Relaxed structures: CH7Ga3O

Hydrostatic pressure was applied to CH7Ga3O. The atoms and the lattice relaxed at each pressure.

CH7Ga3O (P-1), at 1.5 GPa, relaxed in rVV10 (doubtful):
{"group": "P-1", "cell": {"a": 6.157, "b": 6.464, "c": 8.339, "alpha": 75.62, "beta": 72.15, "gamma": 79.68}, "sites": [["C", "2i", 0.4184, 0.8922, 0.7522], ["Ga", "2i", 0.0454, 0.3358, 0.2072], ["Ga", "2i", 0.2635, 0.6207, 0.2375], ["Ga", "2i", 0.2835, 0.234, 0.4363], ["H", "2i", 0.0914, 0.7737, 0.348], ["H", "2i", 0.1234, 0.5886, 0.0921], ["H", "2i", 0.1669, 0.1707, 0.0926], ["H", "2i", 0.1944, 0.0069, 0.5001], ["H", "2i", 0.2138, 0.6256, 0.6981], ["H", "2i", 0.4029, 0.3093, 0.5495], ["H", "2i", 0.4842, 0.3479, 0.867], ["O", "2i", 0.2993, 0.954, 0.8689]]}

CH7Ga3O (P-1), at 1.5 GPa, relaxed in r2SCAN+D3(BJ):
{"group": "P-1", "cell": {"a": 6.131, "b": 6.45, "c": 8.32, "alpha": 75.17, "beta": 72.17, "gamma": 78.97}, "sites": [["C", "2i", 0.4205, 0.8906, 0.7519], ["Ga", "2i", 0.0475, 0.3341, 0.2104], ["Ga", "2i", 0.2578, 0.6159, 0.2378], ["Ga", "2i", 0.2882, 0.234, 0.4318], ["H", "2i", 0.0877, 0.7692, 0.3464], ["H", "2i", 0.12, 0.585, 0.0939], ["H", "2i", 0.167, 0.1697, 0.0973], ["H", "2i", 0.196, 0.0113, 0.4957], ["H", "2i", 0.21, 0.6296, 0.6953], ["H", "2i", 0.4031, 0.3097, 0.5442], ["H", "2i", 0.492, 0.3531, 0.8656], ["O", "2i", 0.2989, 0.9563, 0.8647]]}

CH7Ga3O (P-1), at 1.5 GPa, relaxed in HSE06+D3(BJ):
{"group": "P-1", "cell": {"a": 6.108, "b": 6.459, "c": 8.324, "alpha": 75.05, "beta": 71.46, "gamma": 78.73}, "sites": [["C", "2i", 0.4183, 0.8935, 0.7562], ["Ga", "2i", 0.0424, 0.3351, 0.2125], ["Ga", "2i", 0.2547, 0.6146, 0.2413], ["Ga", "2i", 0.2816, 0.2301, 0.4369], ["H", "2i", 0.0823, 0.7696, 0.3514], ["H", "2i", 0.116, 0.5876, 0.0964], ["H", "2i", 0.1677, 0.1715, 0.0975], ["H", "2i", 0.196, 0.0037, 0.4963], ["H", "2i", 0.2188, 0.6285, 0.6925], ["H", "2i", 0.4043, 0.3052, 0.5449], ["H", "2i", 0.4917, 0.3538, 0.8627], ["O", "2i", 0.2945, 0.958, 0.869]]}
